Computed properties of PdZr2 (I4/mcm)

PdZr2 was built from IrIn2 (I4/mcm) by replacing Ir by Pd, then replacing In by Zr.

Method
r2SCAN: meta-GGA DFT (our DFT code), gave the structure
HSE06: hybrid DFT (our DFT code), relaxed for itself
PBEsol: plane-wave DFT (our DFT code), relaxed for itself
PET-MAD-S 1.6: machine-learned potential, relaxed for itself

Computing times, on virtual CPUs of a shared AMD EPYC server
Method | k-points | One run
r2SCAN (our DFT code) | 9×9×9 | 67 s on 1 CPU
r2SCAN (VASP) | 9×9×9 | not given
PBEsol (our DFT code) | 9×9×9 | 41 s on 1 CPU
r2SCAN+SOC (our DFT code) | 9×9×9 | 87 s on 2 CPUs
HSE06 (our DFT code) | 7×7×7 | 54 s on 6 CPUs
HSE12s (our DFT code) | 7×7×7 | 65 s on 6 CPUs
PET-MAD-S 1.6 | n/a | under 1 s on 1 CPU
PBEsol+DMFT (w2dynamics) | 8×8×8 | not given
One run is the wall time to compute the 6-atom cell from scratch, at fixed geometry with those k-points, plus any analysis of its bands, orbitals and charges, which differs between methods. DMFT's k-points and times are for primitive cells, which can have fewer atoms, and one run covers its bands and all the iterations of its loop.

A machine-learned potential finds that this structure, once disturbed, distorts and gains at least 7 meV per atom. HSE06 tends to make a metal's bands too wide and its moments too large, so a GGA is often nearer to measurement. The density of states is a broadened average over interpolated bands, and can be 20% or more from the value at the Fermi level itself.

Properties
Property | r2SCAN | HSE06 | PBEsol | PET-MAD-S 1.6
Formation energy (eV/atom) | −0.488 | −0.517 | −0.493 | −0.482
Volume per atom (Å³) | 20.15 | 20.07 | 19.53 | 20.28
Bulk modulus (GPa) | n/a | n/a | 135 | 115
Density of states at E_F (states/eV per atom) | 1.07 | 0.78 | 1.16 | n/a
Shear modulus (GPa) | n/a | n/a | 18 | 24
Debye temperature from elasticity (K) | n/a | n/a | 188 | 217
Highest phonon at Γ (cm⁻¹) | 229 | 229 | 243 | 214

It has no band gap in r2SCAN, and the states at the Fermi level are mainly Zr d. It has none in HSE06 or HSE12s either. Dynamical mean-field theory (PBEsol+DMFT in w2dynamics; U = 5.1 eV and J = 0.7 eV on Pd d) describes the paramagnet at 600 K. Such results depend on U and J. The paramagnet is a Fermi liquid. It has a mass enhancement of 1.0 and no large unscreened d moment.

Stability
At 0 K, r2SCAN finds no imaginary vibration at the zone centre, though HSE06 finds almost no stiffness against one strain.

Structure
The crystal is tetragonal (I4/mcm). Its primitive cell in POSCAR format:
PdZr2
1.0
-3.341 -2.7083 -3.341
3.341 -2.7083 3.341
-3.341 2.7083 3.341
Zr Pd
4 2
Direct
0.6581 0.1581 0.8162
0.3419 0.8419 0.1838
0.1581 0.3419 0.5
0.8419 0.6581 0.5
0.25 0.25 0
0.75 0.75 0